Relaxed structures: ScAs

In ScAs, every As atom was replaced by P or Sb. Each began in the structure of ScAs, and the atoms and the lattice relaxed within its symmetry.

ScAs (Fm-3m), relaxed in PBE (GPAW):
{"group": "Fm-3m", "cell": {"a": 5.482}, "sites": [["As", "4b", 0, 0, 0.5], ["Sc", "4a", 0, 0, 0]]}

ScP (Fm-3m), relaxed in PBE (GPAW):
{"group": "Fm-3m", "cell": {"a": 5.31}, "sites": [["P", "4b", 0, 0, 0.5], ["Sc", "4a", 0, 0, 0]]}

ScP (Fm-3m), held on the lattice of ScAs, relaxed in PBE (GPAW):
{"group": "Fm-3m", "cell": {"a": 5.482}, "sites": [["P", "4b", 0, 0, 0.5], ["Sc", "4a", 0, 0, 0]]}
